Hexagonal Y3Ni2Hg3 from first principles

Y3Ni2Hg3 was built from Y3Rh2Ag3 (P-62m) by replacing Rh by Ni, then replacing Ag by Hg.

r2SCAN: meta-GGA DFT (VASP), gave the structure
PBEsol: plane-wave DFT (GPAW), relaxed for itself
MACE-MPA-0: machine-learned potential, relaxed for itself

Computing times, on virtual CPUs of a shared Intel Xeon server
Method | k-points | One run
r2SCAN (VASP) | 6×6×11 | not given
r2SCAN (GPAW) | 6×6×11 | 5.3 min on 8 CPUs
PBEsol (GPAW) | 6×6×11 | 2.1 min on 8 CPUs
OFR2 (VASP) | 6×6×11 | not given
MACE-MPA-0 | n/a | under 1 s on 1 CPU
PBEsol+DMFT (w2dynamics) | 10×6×6 | not given
One run is the wall time to compute the 8-atom cell from scratch, at fixed geometry with those k-points, plus any analysis of its bands, orbitals and charges, which differs between methods. DMFT's k-points and times are for primitive cells, which can have fewer atoms, and one run covers its bands and all the iterations of its loop.

The properties listed below are for a state with no moment on Ni. The density of states is a broadened average over interpolated bands, and can be 20% or more from the value at the Fermi level itself.

Property | r2SCAN | PBEsol | MACE-MPA-0
Formation energy (eV/atom) | −0.492 | −0.530 | −0.457
Volume per atom (Å³) | 21.38 | 20.71 | 21.90
Bulk modulus (GPa) | n/a | n/a | 68
Density of states at E_F (states/eV per atom) | 0.63 | 0.63 | n/a

It has no band gap in r2SCAN. Dynamical mean-field theory (PBEsol+DMFT in w2dynamics; U = 8.5 eV and J = 0.93 eV on Ni d) describes the paramagnet at 600 K. Such results depend on U and J. The paramagnet is a Fermi liquid. It has a mass enhancement of 1.1 and no large unscreened d moment.

At 0 K, MACE-MPA-0 finds no imaginary vibration in a supercell of 16 atoms.

The crystal is hexagonal, P-62m (No. 189), with a = 7.352 Å, c = 3.655 Å. Its sites are Y 3f (0, 0.4133, 0); Ni 2d (1/3, 2/3, 1/2); Hg 3g (0, 0.7563, 1/2).